Relaxed structures: Ca2TeF2

In Ca2TeF2, one Te atom in 5 was replaced by Sb or Bi. All runs used one cell of 25 atoms, in which the atoms and the lattice relaxed.

Ca2TeF2 (I4/mmm), relaxed in r2SCAN (our DFT code):
{"group": "I4/mmm", "cell": {"a": 3.957, "c": 12.452}, "sites": [["Ca", "4e", 0, 0, 0.351], ["F", "4d", 0, 0.5, 0.25], ["Te", "2a", 0, 0, 0]]}

Ca2TeF2 (I4/mmm), relaxed in vdW-DF3-opt1 (Quantum ESPRESSO):
{"group": "I4/mmm", "cell": {"a": 3.918, "c": 12.318}, "sites": [["Ca", "4e", 0, 0, 0.3519], ["F", "4d", 0, 0.5, 0.25], ["Te", "2a", 0, 0, 0]]}

Ca2TeF2 (I4/mmm), relaxed in r2SCAN+D3(BJ)-ATM+SOC (our DFT code):
{"group": "I4/mmm", "cell": {"a": 3.94, "c": 12.386}, "sites": [["Ca", "4e", 0, 0, 0.3513], ["F", "4d", 0, 0.5, 0.25], ["Te", "2a", 0, 0, 0]]}

Ca2TeF2 (I4/mmm), relaxed in HSE06 (our DFT code):
{"group": "I4/mmm", "cell": {"a": 3.962, "c": 12.53}, "sites": [["Ca", "4e", 0, 0, 0.3511], ["F", "4d", 0, 0.5, 0.25], ["Te", "2a", 0, 0, 0]]}

Sb substituting for Te in Ca2TeF2 (I4/mmm), 1 in 5, relaxed in r2SCAN (our DFT code):
{"group": "I4/m", "cell": {"a": 8.799, "c": 12.641}, "sites": [["Ca", "4e", 0, 0, 0.3503], ["Ca", "16i", 0.0974, 0.2968, 0.1499], ["F", "4d", 0, 0.5, 0.25], ["F", "16i", 0.1011, 0.7991, 0.2531], ["Sb", "2a", 0, 0, 0], ["Te", "8h", 0.1011, 0.3001, 0.5]]}

Sb substituting for Te in Ca2TeF2 (I4/mmm), 1 in 5, relaxed in PBEsol (our DFT code):
{"group": "I4/m", "cell": {"a": 8.72, "c": 12.556}, "sites": [["Ca", "4e", 0, 0, 0.3509], ["Ca", "16i", 0.0974, 0.2968, 0.1495], ["F", "4d", 0, 0.5, 0.25], ["F", "16i", 0.1011, 0.7992, 0.2531], ["Sb", "2a", 0, 0, 0], ["Te", "8h", 0.1009, 0.3002, 0.5]]}

Sb substituting for Te in Ca2TeF2 (I4/mmm), 1 in 5, relaxed in vdW-DF3-opt1 (Quantum ESPRESSO):
{"group": "I4/m", "cell": {"a": 8.714, "c": 12.508}, "sites": [["Ca", "4e", 0, 0, 0.3514], ["Ca", "16i", 0.0974, 0.2968, 0.1492], ["F", "4d", 0, 0.5, 0.25], ["F", "16i", 0.1011, 0.7993, 0.2531], ["Sb", "2a", 0, 0, 0], ["Te", "8h", 0.1009, 0.3002, 0.5]]}

Sb substituting for Te in Ca2TeF2 (I4/mmm), 1 in 5, relaxed in r2SCAN+D3(BJ)-ATM+SOC (our DFT code):
{"group": "I4/m", "cell": {"a": 8.762, "c": 12.57}, "sites": [["Ca", "4e", 0, 0, 0.3507], ["Ca", "16i", 0.0975, 0.2969, 0.1496], ["F", "4d", 0, 0.5, 0.25], ["F", "16i", 0.1011, 0.7992, 0.253], ["Sb", "2a", 0, 0, 0], ["Te", "8h", 0.1008, 0.3001, 0.5]]}

Sb substituting for Te in Ca2TeF2 (I4/mmm), 1 in 5, relaxed in HSE06 (our DFT code):
{"group": "I4/m", "cell": {"a": 8.812, "c": 12.722}, "sites": [["Ca", "4e", 0, 0, 0.3504], ["Ca", "16i", 0.0975, 0.2968, 0.1499], ["F", "4d", 0, 0.5, 0.25], ["F", "16i", 0.1009, 0.7992, 0.2532], ["Sb", "2a", 0, 0, 0], ["Te", "8h", 0.1023, 0.3001, 0.5]]}

Bi substituting for Te in Ca2TeF2 (I4/mmm), 1 in 5, relaxed in r2SCAN (our DFT code):
{"group": "I4/m", "cell": {"a": 8.82, "c": 12.662}, "sites": [["Bi", "2a", 0, 0, 0], ["Ca", "4e", 0, 0, 0.3501], ["Ca", "16i", 0.0983, 0.2981, 0.1505], ["F", "4d", 0, 0.5, 0.25], ["F", "16i", 0.1008, 0.7991, 0.2529], ["Te", "8h", 0.1015, 0.3001, 0.5]]}

Bi substituting for Te in Ca2TeF2 (I4/mmm), 1 in 5, relaxed in PBEsol (our DFT code):
{"group": "I4/m", "cell": {"a": 8.745, "c": 12.576}, "sites": [["Bi", "2a", 0, 0, 0], ["Ca", "4e", 0, 0, 0.3506], ["Ca", "16i", 0.0984, 0.2982, 0.1501], ["F", "4d", 0, 0.5, 0.25], ["F", "16i", 0.1008, 0.7992, 0.253], ["Te", "8h", 0.1014, 0.3003, 0.5]]}

Bi substituting for Te in Ca2TeF2 (I4/mmm), 1 in 5, relaxed in vdW-DF3-opt1 (Quantum ESPRESSO):
{"group": "I4/m", "cell": {"a": 8.738, "c": 12.523}, "sites": [["Bi", "2a", 0, 0, 0], ["Ca", "4e", 0, 0, 0.3509], ["Ca", "16i", 0.0983, 0.2982, 0.1496], ["F", "4d", 0, 0.5, 0.25], ["F", "16i", 0.1009, 0.7992, 0.2528], ["Te", "8h", 0.1009, 0.3001, 0.5]]}

Bi substituting for Te in Ca2TeF2 (I4/mmm), 1 in 5, relaxed in r2SCAN+D3(BJ)-ATM+SOC (our DFT code):
{"group": "I4/m", "cell": {"a": 8.788, "c": 12.571}, "sites": [["Bi", "2a", 0, 0, 0], ["Ca", "4e", 0, 0, 0.3505], ["Ca", "16i", 0.0986, 0.2987, 0.1501], ["F", "4d", 0, 0.5, 0.25], ["F", "16i", 0.1006, 0.7991, 0.2526], ["Te", "8h", 0.1026, 0.3001, 0.5]]}

Bi substituting for Te in Ca2TeF2 (I4/mmm), 1 in 5, relaxed in HSE06 (our DFT code):
{"group": "I4/m", "cell": {"a": 8.835, "c": 12.745}, "sites": [["Bi", "2a", 0, 0, 0], ["Ca", "4e", 0, 0, 0.3501], ["Ca", "16i", 0.0985, 0.2982, 0.1504], ["F", "4d", 0, 0.5, 0.25], ["F", "16i", 0.1006, 0.7991, 0.2531], ["Te", "8h", 0.1029, 0.3001, 0.5]]}
